HfZr5Rh4Cu2 (I4mm)

This crystal was derived from Hf3Co2Cu (P4/mmm) by replacing Co by Rh, then replacing 83.3% of the Hf by Zr in an ordered pattern.

r2SCAN: meta-GGA DFT (our DFT code), gave the structure
PBEsol: plane-wave DFT (our DFT code), relaxed for itself
PET-MAD-S 1.6: machine-learned potential, relaxed for itself

Computing times, on virtual CPUs of a shared AMD EPYC server
Method | k-points | One run
r2SCAN (our DFT code) | 7×7×7 | 2.1 min on 1 CPU
PBEsol (our DFT code) | 7×7×7 | 80 s on 1 CPU
r2SCAN+rVV10 (our DFT code) | 7×7×7 | 1.8 min on 1 CPU
OFR2 (VASP) | 7×7×7 | not given
PET-MAD-S 1.6 | n/a | under 1 s on 1 CPU
One run is the wall time to compute the 12-atom cell from scratch, at fixed geometry with those k-points, plus any analysis of its bands, orbitals and charges, which differs between methods.

The density of states is a broadened average over interpolated bands, and can be 20% or more from the value at the Fermi level itself.

The crystal is tetragonal (I4mm). Its primitive cell in extended XYZ format, in Å:
12
Lattice="-3.2988 3.2988 0 -3.2988 -3.2988 0 3.2988 0 9.6162" pbc="T T T"
Rh -1.649 -1.649 1.581
Rh -1.649 1.649 1.581
Rh -1.649 -1.649 7.981
Rh -1.649 1.649 7.981
Cu -1.649 -1.649 4.87
Cu -1.649 1.649 4.87
Zr -3.299 0 9.613
Zr -3.299 0 0.002
Zr 0 0 3.199
Zr -3.299 0 3.223
Zr 0 0 6.389
Hf -3.299 0 6.407

Property | Method and value
Formation energy (eV/atom) | r2SCAN gives −0.596, PBEsol gives −0.562, PET-MAD-S 1.6 gives −0.590
Volume per atom (Å³) | r2SCAN gives 17.44, PBEsol gives 17.02, PET-MAD-S 1.6 gives 17.57
Bulk modulus (GPa) | PBEsol gives 164, PET-MAD-S 1.6 gives 130
Density of states within 0.4 eV of E_F (states/eV per atom) | r2SCAN gives 0.79, PBEsol gives 0.83

It has no band gap in r2SCAN, and the states at the Fermi level are mainly Zr d and Rh d.

At 0 K, r2SCAN finds no imaginary vibration at the zone centre, though PET-MAD-S 1.6 finds it unstable, with imaginary vibration in a supercell of 48 atoms (down to 27i cm⁻¹).